Relaxed structures: V3Cr4

In V3Cr4, one V atom in 12 (site 1 of 3) was replaced by Ti, Mn or Ta. All runs used one cell of 28 atoms, in which the atoms and the lattice relaxed.

V3Cr4 (R3m), relaxed in PBEsol:
{"group": "R3m", "cell": {"a": 4.048, "c": 17.465}, "sites": [["Cr", "3a", 0, 0, 0.1417], ["Cr", "3a", 0, 0, 0.284], ["Cr", "3a", 0, 0, 0.4255], ["Cr", "3a", 0, 0, 0.714], ["V", "3a", 0, 0, 0.5716], ["V", "3a", 0, 0, 0.8523], ["V", "3a", 0, 0, 0]]}

V3Cr4 (R3m), relaxed in r2SCAN+rVV10:
{"group": "R3m", "cell": {"a": 4.057, "c": 17.579}, "sites": [["Cr", "3a", 0, 0, 0.1419], ["Cr", "3a", 0, 0, 0.2839], ["Cr", "3a", 0, 0, 0.4253], ["Cr", "3a", 0, 0, 0.7141], ["V", "3a", 0, 0, 0], ["V", "3a", 0, 0, 0.572], ["V", "3a", 0, 0, 0.8518]]}

V3Cr4 (R3m), relaxed in HSE06:
{"group": "R3m", "cell": {"a": 4.007, "c": 17.827}, "sites": [["Cr", "3a", 0, 0, 0.142], ["Cr", "3a", 0, 0, 0.2835], ["Cr", "3a", 0, 0, 0.4251], ["Cr", "3a", 0, 0, 0.7146], ["V", "3a", 0, 0, 0.5733], ["V", "3a", 0, 0, 0.8507], ["V", "3a", 0, 0, 0.9997]]}

V3Cr4 (R3m), relaxed in HSE12s (doubtful: it relaxed to a cell whose proportions differ from the given one's by over 8%):
{"group": "R3m", "cell": {"a": 3.883, "c": 19.102}, "sites": [["Cr", "3a", 0, 0, 0.1402], ["Cr", "3a", 0, 0, 0.2844], ["Cr", "3a", 0, 0, 0.4258], ["Cr", "3a", 0, 0, 0.7148], ["V", "3a", 0, 0, 0.5727], ["V", "3a", 0, 0, 0.8522], ["V", "3a", 0, 0, 0.9988]]}

Ti substituting for V (site 1 of 3) in V3Cr4 (R3m), 1 in 12, relaxed in r2SCAN:
{"group": "R3m", "cell": {"a": 8.156, "c": 17.679}, "sites": [["Cr", "3a", 0, 0, 0.1438], ["Cr", "3a", 0, 0, 0.2827], ["Cr", "3a", 0, 0, 0.4249], ["Cr", "3a", 0, 0, 0.7146], ["Cr", "9b", 0.0004, 0.5002, 0.4256], ["Cr", "9b", 0.0049, 0.5024, 0.2832], ["Cr", "9b", 0.167, 0.334, 0.4755], ["Cr", "9b", 0.1691, 0.3383, 0.0479], ["Ti", "3a", 0, 0, 0.0003], ["V", "3a", 0, 0, 0.572], ["V", "3a", 0, 0, 0.8503], ["V", "9b", 0, 0.5, 0.5721], ["V", "9b", 0.1668, 0.3335, 0.3333], ["V", "9b", 0.1668, 0.3336, 0.1848]]}

Ti substituting for V (site 1 of 3) in V3Cr4 (R3m), 1 in 12, relaxed in PBEsol:
{"group": "R3m", "cell": {"a": 8.115, "c": 17.515}, "sites": [["Cr", "3a", 0, 0, 0.1435], ["Cr", "3a", 0, 0, 0.2831], ["Cr", "3a", 0, 0, 0.4251], ["Cr", "3a", 0, 0, 0.7144], ["Cr", "9b", 0.0004, 0.5002, 0.4257], ["Cr", "9b", 0.0044, 0.5022, 0.2835], ["Cr", "9b", 0.1669, 0.3339, 0.4753], ["Cr", "9b", 0.1689, 0.3378, 0.0477], ["Ti", "3a", 0, 0, 0.0002], ["V", "3a", 0, 0, 0.5715], ["V", "3a", 0, 0, 0.8508], ["V", "9b", 0.1667, 0.3334, 0.3333], ["V", "9b", 0.1667, 0.3334, 0.9049], ["V", "9b", 0.1668, 0.3336, 0.1854]]}

Ti substituting for V (site 1 of 3) in V3Cr4 (R3m), 1 in 12, relaxed in r2SCAN+rVV10:
{"group": "R3m", "cell": {"a": 8.139, "c": 17.615}, "sites": [["Cr", "3a", 0, 0, 0.1438], ["Cr", "3a", 0, 0, 0.2828], ["Cr", "3a", 0, 0, 0.4249], ["Cr", "3a", 0, 0, 0.7146], ["Cr", "9b", 0.0004, 0.5002, 0.4255], ["Cr", "9b", 0.0048, 0.5024, 0.2833], ["Cr", "9b", 0.167, 0.334, 0.4755], ["Cr", "9b", 0.1691, 0.3382, 0.0478], ["Ti", "3a", 0, 0, 0.0003], ["V", "3a", 0, 0, 0.572], ["V", "3a", 0, 0, 0.8503], ["V", "9b", 0.0001, 0.5, 0.5721], ["V", "9b", 0.1668, 0.3335, 0.3334], ["V", "9b", 0.1668, 0.3336, 0.1849]]}

Ti substituting for V (site 1 of 3) in V3Cr4 (R3m), 1 in 12, relaxed in HSE06:
{"group": "R3m", "cell": {"a": 8.027, "c": 17.934}, "sites": [["Cr", "3a", 0, 0, 0.1434], ["Cr", "3a", 0, 0, 0.2818], ["Cr", "3a", 0, 0, 0.424], ["Cr", "3a", 0, 0, 0.7155], ["Cr", "9b", 0.0015, 0.5007, 0.4255], ["Cr", "9b", 0.0062, 0.5031, 0.2829], ["Cr", "9b", 0.1673, 0.3346, 0.4758], ["Cr", "9b", 0.1698, 0.3396, 0.0483], ["Ti", "3a", 0, 0, 0.0004], ["V", "3a", 0, 0, 0.5732], ["V", "3a", 0, 0, 0.8501], ["V", "9b", 0.1668, 0.3336, 0.907], ["V", "9b", 0.1671, 0.3342, 0.333], ["V", "9b", 0.1671, 0.3342, 0.1833]]}

Mn substituting for V (site 1 of 3) in V3Cr4 (R3m), 1 in 12, relaxed in r2SCAN:
{"group": "R3m", "cell": {"a": 8.134, "c": 17.479}, "sites": [["Cr", "3a", 0, 0, 0.1403], ["Cr", "3a", 0, 0, 0.2849], ["Cr", "3a", 0, 0, 0.4257], ["Cr", "3a", 0, 0, 0.7133], ["Cr", "9b", 0.0003, 0.5001, 0.1416], ["Cr", "9b", 0.0042, 0.5021, 0.7137], ["Cr", "9b", 0.1668, 0.3336, 0.7586], ["Cr", "9b", 0.1687, 0.3374, 0.6176], ["Mn", "3a", 0, 0, 0.9996], ["V", "3a", 0, 0, 0.5719], ["V", "3a", 0, 0, 0.854], ["V", "9b", 0.0005, 0.5002, 0.8523], ["V", "9b", 0.1667, 0.3334, 0.3333], ["V", "9b", 0.1668, 0.3335, 0.905]]}

Mn substituting for V (site 1 of 3) in V3Cr4 (R3m), 1 in 12, relaxed in PBEsol:
{"group": "R3m", "cell": {"a": 8.09, "c": 17.356}, "sites": [["Cr", "3a", 0, 0, 0.1404], ["Cr", "3a", 0, 0, 0.285], ["Cr", "3a", 0, 0, 0.4259], ["Cr", "3a", 0, 0, 0.7131], ["Cr", "9b", 0.0002, 0.5001, 0.1414], ["Cr", "9b", 0.0036, 0.5018, 0.7136], ["Cr", "9b", 0.167, 0.3339, 0.7588], ["Cr", "9b", 0.1684, 0.3369, 0.6176], ["Mn", "3a", 0, 0, 0.9996], ["V", "3a", 0, 0, 0.5713], ["V", "3a", 0, 0, 0.8541], ["V", "9b", 0.0003, 0.5002, 0.5713], ["V", "9b", 0.0005, 0.5002, 0.8528], ["V", "9b", 0.1668, 0.3335, 0.3333]]}

Mn substituting for V (site 1 of 3) in V3Cr4 (R3m), 1 in 12, relaxed in r2SCAN+rVV10:
{"group": "R3m", "cell": {"a": 8.11, "c": 17.452}, "sites": [["Cr", "3a", 0, 0, 0.1403], ["Cr", "3a", 0, 0, 0.2849], ["Cr", "3a", 0, 0, 0.4257], ["Cr", "3a", 0, 0, 0.7133], ["Cr", "9b", 0.0002, 0.5001, 0.1416], ["Cr", "9b", 0.0042, 0.5021, 0.7137], ["Cr", "9b", 0.1668, 0.3336, 0.7586], ["Cr", "9b", 0.1687, 0.3374, 0.6176], ["Mn", "3a", 0, 0, 0.9996], ["V", "3a", 0, 0, 0.5718], ["V", "3a", 0, 0, 0.854], ["V", "9b", 0.0005, 0.5003, 0.8523], ["V", "9b", 0.1667, 0.3334, 0.905], ["V", "9b", 0.1667, 0.3334, 0.3333]]}

Mn substituting for V (site 1 of 3) in V3Cr4 (R3m), 1 in 12, relaxed in HSE06:
{"group": "R3m", "cell": {"a": 8.053, "c": 17.502}, "sites": [["Cr", "3a", 0, 0, 0.1399], ["Cr", "3a", 0, 0, 0.2852], ["Cr", "3a", 0, 0, 0.4259], ["Cr", "3a", 0, 0, 0.7134], ["Cr", "9b", 0.0003, 0.5001, 0.4251], ["Cr", "9b", 0.0003, 0.5002, 0.1418], ["Cr", "9b", 0.0055, 0.5027, 0.7139], ["Cr", "9b", 0.1692, 0.3385, 0.6174], ["Mn", "3a", 0, 0, 0.9992], ["V", "3a", 0, 0, 0.5731], ["V", "3a", 0, 0, 0.8536], ["V", "9b", 0.0003, 0.5002, 0.9999], ["V", "9b", 0.001, 0.5005, 0.8514], ["V", "9b", 0.1674, 0.3347, 0.9057]]}

Ta substituting for V (site 1 of 3) in V3Cr4 (R3m), 1 in 12, relaxed in r2SCAN:
{"group": "R3m", "cell": {"a": 8.174, "c": 17.731}, "sites": [["Cr", "3a", 0, 0, 0.1444], ["Cr", "3a", 0, 0, 0.2827], ["Cr", "3a", 0, 0, 0.425], ["Cr", "3a", 0, 0, 0.7147], ["Cr", "9b", 0.003, 0.5015, 0.4261], ["Cr", "9b", 0.0063, 0.5031, 0.2831], ["Cr", "9b", 0.1669, 0.3337, 0.4754], ["Cr", "9b", 0.1702, 0.3404, 0.0481], ["Ta", "3a", 0, 0, 0.0002], ["V", "3a", 0, 0, 0.5718], ["V", "3a", 0, 0, 0.8502], ["V", "9b", 0.1667, 0.3334, 0.3332], ["V", "9b", 0.167, 0.3339, 0.1849], ["V", "9b", 0.1676, 0.3351, 0.9049]]}

Ta substituting for V (site 1 of 3) in V3Cr4 (R3m), 1 in 12, relaxed in PBEsol:
{"group": "R3m", "cell": {"a": 8.136, "c": 17.57}, "sites": [["Cr", "3a", 0, 0, 0.1444], ["Cr", "3a", 0, 0, 0.283], ["Cr", "3a", 0, 0, 0.4253], ["Cr", "3a", 0, 0, 0.7145], ["Cr", "9b", 0.0029, 0.5014, 0.4263], ["Cr", "9b", 0.0061, 0.5031, 0.2833], ["Cr", "9b", 0.1668, 0.3336, 0.4752], ["Cr", "9b", 0.1701, 0.3402, 0.0479], ["Ta", "3a", 0, 0, 0.0001], ["V", "3a", 0, 0, 0.5714], ["V", "3a", 0, 0, 0.8505], ["V", "9b", 0.1667, 0.3334, 0.3332], ["V", "9b", 0.1669, 0.3339, 0.1854], ["V", "9b", 0.1676, 0.3352, 0.9043]]}

Ta substituting for V (site 1 of 3) in V3Cr4 (R3m), 1 in 12, relaxed in r2SCAN+rVV10:
{"group": "R3m", "cell": {"a": 8.154, "c": 17.681}, "sites": [["Cr", "3a", 0, 0, 0.1444], ["Cr", "3a", 0, 0, 0.2828], ["Cr", "3a", 0, 0, 0.425], ["Cr", "3a", 0, 0, 0.7147], ["Cr", "9b", 0.0029, 0.5015, 0.4261], ["Cr", "9b", 0.0063, 0.5031, 0.2831], ["Cr", "9b", 0.1668, 0.3336, 0.4754], ["Cr", "9b", 0.1701, 0.3403, 0.048], ["Ta", "3a", 0, 0, 0.0002], ["V", "3a", 0, 0, 0.5718], ["V", "3a", 0, 0, 0.8502], ["V", "9b", 0.1667, 0.3334, 0.3332], ["V", "9b", 0.167, 0.3339, 0.1849], ["V", "9b", 0.1676, 0.3351, 0.9049]]}

Ta substituting for V (site 1 of 3) in V3Cr4 (R3m), 1 in 12, relaxed in HSE06:
{"group": "R3m", "cell": {"a": 8.055, "c": 17.949}, "sites": [["Cr", "3a", 0, 0, 0.144], ["Cr", "3a", 0, 0, 0.2819], ["Cr", "3a", 0, 0, 0.4244], ["Cr", "3a", 0, 0, 0.7155], ["Cr", "9b", 0.0042, 0.5021, 0.4261], ["Cr", "9b", 0.0075, 0.5038, 0.2828], ["Cr", "9b", 0.1673, 0.3345, 0.4756], ["Cr", "9b", 0.1709, 0.3418, 0.0485], ["Ta", "3a", 0, 0, 0.0004], ["V", "3a", 0, 0, 0.5727], ["V", "3a", 0, 0, 0.8501], ["V", "9b", 0.1669, 0.3339, 0.3328], ["V", "9b", 0.1672, 0.3343, 0.1836], ["V", "9b", 0.1676, 0.3352, 0.9063]]}

Ta substituting for V (site 1 of 3) in V3Cr4 (R3m), 1 in 12, relaxed in HSE12s (doubtful: it relaxed to a cell whose proportions differ from the given one's by over 8%):
{"group": "R3m", "cell": {"a": 7.815, "c": 19.191}, "sites": [["Cr", "3a", 0, 0, 0.1415], ["Cr", "3a", 0, 0, 0.2839], ["Cr", "3a", 0, 0, 0.4257], ["Cr", "3a", 0, 0, 0.7149], ["Cr", "9b", 0.0033, 0.5016, 0.4264], ["Cr", "9b", 0.0082, 0.5041, 0.2832], ["Cr", "9b", 0.1676, 0.3351, 0.4737], ["Cr", "9b", 0.1715, 0.343, 0.0492], ["Ta", "3a", 0, 0, 0.9994], ["V", "3a", 0, 0, 0.5721], ["V", "3a", 0, 0, 0.8516], ["V", "9b", 0.0006, 0.5003, 0.852], ["V", "9b", 0.1667, 0.3334, 0.3321], ["V", "9b", 0.1675, 0.335, 0.9057]]}
